Relaxed structures: ZrZn3

In ZrZn3, one Zr atom in 8 was replaced by Sc, Ta or W. All runs used one cell of 32 atoms, in which the atoms and the lattice relaxed.

ZrZn3 (Pm-3m), relaxed in r2SCAN:
{"group": "Pm-3m", "cell": {"a": 4.034}, "sites": [["Zn", "3c", 0, 0.5, 0.5], ["Zr", "1a", 0, 0, 0]]}

ZrZn3 (Pm-3m), relaxed in r2SCAN+SOC:
{"group": "Pm-3m", "cell": {"a": 4.034}, "sites": [["Zn", "3c", 0, 0.5, 0.5], ["Zr", "1a", 0, 0, 0]]}

ZrZn3 (Pm-3m), relaxed in HSEsol:
{"group": "Pm-3m", "cell": {"a": 4.023}, "sites": [["Zn", "3c", 0, 0.5, 0.5], ["Zr", "1a", 0, 0, 0]]}

ZrZn3 (Pm-3m), relaxed in HSE06:
{"group": "Pm-3m", "cell": {"a": 4.069}, "sites": [["Zn", "3c", 0, 0.5, 0.5], ["Zr", "1a", 0, 0, 0]]}

Sc substituting for Zr in ZrZn3 (Pm-3m), 1 in 8, relaxed in r2SCAN:
{"group": "Pm-3m", "cell": {"a": 8.069}, "sites": [["Sc", "1a", 0, 0, 0], ["Zn", "12i", 0, 0.2501, 0.2501], ["Zn", "12j", 0.2499, 0.2499, 0.5], ["Zr", "1b", 0.5, 0.5, 0.5], ["Zr", "3c", 0, 0.5, 0.5], ["Zr", "3d", 0, 0, 0.5]]}

Sc substituting for Zr in ZrZn3 (Pm-3m), 1 in 8, relaxed in PBEsol:
{"group": "Pm-3m", "cell": {"a": 8.01}, "sites": [["Sc", "1a", 0, 0, 0], ["Zn", "12i", 0, 0.2501, 0.2501], ["Zn", "12j", 0.2499, 0.2499, 0.5], ["Zr", "1b", 0.5, 0.5, 0.5], ["Zr", "3c", 0, 0.5, 0.5], ["Zr", "3d", 0, 0, 0.5]]}

Sc substituting for Zr in ZrZn3 (Pm-3m), 1 in 8, relaxed in r2SCAN+SOC:
{"group": "Pm-3m", "cell": {"a": 8.068}, "sites": [["Sc", "1a", 0, 0, 0], ["Zn", "12i", 0, 0.2501, 0.2501], ["Zn", "12j", 0.2499, 0.2499, 0.5], ["Zr", "1b", 0.5, 0.5, 0.5], ["Zr", "3c", 0, 0.5, 0.5], ["Zr", "3d", 0, 0, 0.5]]}

Sc substituting for Zr in ZrZn3 (Pm-3m), 1 in 8, relaxed in HSEsol:
{"group": "Pm-3m", "cell": {"a": 8.048}, "sites": [["Sc", "1a", 0, 0, 0], ["Zn", "12i", 0, 0.2506, 0.2506], ["Zn", "12j", 0.25, 0.25, 0.5], ["Zr", "1b", 0.5, 0.5, 0.5], ["Zr", "3c", 0, 0.5, 0.5], ["Zr", "3d", 0, 0, 0.5]]}

Sc substituting for Zr in ZrZn3 (Pm-3m), 1 in 8, relaxed in HSE06:
{"group": "Pm-3m", "cell": {"a": 8.142}, "sites": [["Sc", "1a", 0, 0, 0], ["Zn", "12i", 0, 0.2508, 0.2508], ["Zn", "12j", 0.2501, 0.2501, 0.5], ["Zr", "1b", 0.5, 0.5, 0.5], ["Zr", "3c", 0, 0.5, 0.5], ["Zr", "3d", 0, 0, 0.5]]}

Ta substituting for Zr in ZrZn3 (Pm-3m), 1 in 8, relaxed in r2SCAN:
{"group": "Pm-3m", "cell": {"a": 8.029}, "sites": [["Ta", "1a", 0, 0, 0], ["Zn", "12i", 0, 0.2458, 0.2458], ["Zn", "12j", 0.2495, 0.2495, 0.5], ["Zr", "1b", 0.5, 0.5, 0.5], ["Zr", "3c", 0, 0.5, 0.5], ["Zr", "3d", 0, 0, 0.5]]}

Ta substituting for Zr in ZrZn3 (Pm-3m), 1 in 8, relaxed in PBEsol:
{"group": "Pm-3m", "cell": {"a": 7.973}, "sites": [["Ta", "1a", 0, 0, 0], ["Zn", "12i", 0, 0.2462, 0.2462], ["Zn", "12j", 0.2495, 0.2495, 0.5], ["Zr", "1b", 0.5, 0.5, 0.5], ["Zr", "3c", 0, 0.5, 0.5], ["Zr", "3d", 0, 0, 0.5]]}

Ta substituting for Zr in ZrZn3 (Pm-3m), 1 in 8, relaxed in r2SCAN+SOC:
{"group": "Pm-3m", "cell": {"a": 8.029}, "sites": [["Ta", "1a", 0, 0, 0], ["Zn", "12i", 0, 0.2458, 0.2458], ["Zn", "12j", 0.2495, 0.2495, 0.5], ["Zr", "1b", 0.5, 0.5, 0.5], ["Zr", "3c", 0, 0.5, 0.5], ["Zr", "3d", 0, 0, 0.5]]}

Ta substituting for Zr in ZrZn3 (Pm-3m), 1 in 8, relaxed in HSEsol:
{"group": "Pm-3m", "cell": {"a": 8.006}, "sites": [["Ta", "1a", 0, 0, 0], ["Zn", "12i", 0, 0.2459, 0.2459], ["Zn", "12j", 0.2493, 0.2493, 0.5], ["Zr", "1b", 0.5, 0.5, 0.5], ["Zr", "3c", 0, 0.5, 0.5], ["Zr", "3d", 0, 0, 0.5]]}

Ta substituting for Zr in ZrZn3 (Pm-3m), 1 in 8, relaxed in HSE06:
{"group": "Pm-3m", "cell": {"a": 8.097}, "sites": [["Ta", "1a", 0, 0, 0], ["Zn", "12i", 0, 0.2458, 0.2458], ["Zn", "12j", 0.2493, 0.2493, 0.5], ["Zr", "1b", 0.5, 0.5, 0.5], ["Zr", "3c", 0, 0.5, 0.5], ["Zr", "3d", 0, 0, 0.5]]}

W substituting for Zr in ZrZn3 (Pm-3m), 1 in 8, relaxed in r2SCAN:
{"group": "Pm-3m", "cell": {"a": 8.007}, "sites": [["W", "1a", 0, 0, 0], ["Zn", "12i", 0, 0.2438, 0.2438], ["Zn", "12j", 0.2491, 0.2491, 0.5], ["Zr", "1b", 0.5, 0.5, 0.5], ["Zr", "3c", 0, 0.5, 0.5], ["Zr", "3d", 0, 0, 0.5]]}

W substituting for Zr in ZrZn3 (Pm-3m), 1 in 8, relaxed in PBEsol:
{"group": "Pm-3m", "cell": {"a": 7.951}, "sites": [["W", "1a", 0, 0, 0], ["Zn", "12i", 0, 0.2443, 0.2443], ["Zn", "12j", 0.2492, 0.2492, 0.5], ["Zr", "1b", 0.5, 0.5, 0.5], ["Zr", "3c", 0, 0.5, 0.5], ["Zr", "3d", 0, 0, 0.5]]}

W substituting for Zr in ZrZn3 (Pm-3m), 1 in 8, relaxed in r2SCAN+SOC:
{"group": "Pm-3m", "cell": {"a": 8.006}, "sites": [["W", "1a", 0, 0, 0], ["Zn", "12i", 0, 0.2439, 0.2439], ["Zn", "12j", 0.2491, 0.2491, 0.5], ["Zr", "1b", 0.5, 0.5, 0.5], ["Zr", "3c", 0, 0.5, 0.5], ["Zr", "3d", 0, 0, 0.5]]}

W substituting for Zr in ZrZn3 (Pm-3m), 1 in 8, relaxed in HSEsol:
{"group": "Pm-3m", "cell": {"a": 7.981}, "sites": [["W", "1a", 0, 0, 0], ["Zn", "12i", 0, 0.2438, 0.2438], ["Zn", "12j", 0.2489, 0.2489, 0.5], ["Zr", "1b", 0.5, 0.5, 0.5], ["Zr", "3c", 0, 0.5, 0.5], ["Zr", "3d", 0, 0, 0.5]]}

W substituting for Zr in ZrZn3 (Pm-3m), 1 in 8, relaxed in HSE06:
{"group": "Pm-3m", "cell": {"a": 8.072}, "sites": [["W", "1a", 0, 0, 0], ["Zn", "12i", 0, 0.2436, 0.2436], ["Zn", "12j", 0.2488, 0.2488, 0.5], ["Zr", "1b", 0.5, 0.5, 0.5], ["Zr", "3c", 0, 0.5, 0.5], ["Zr", "3d", 0, 0, 0.5]]}
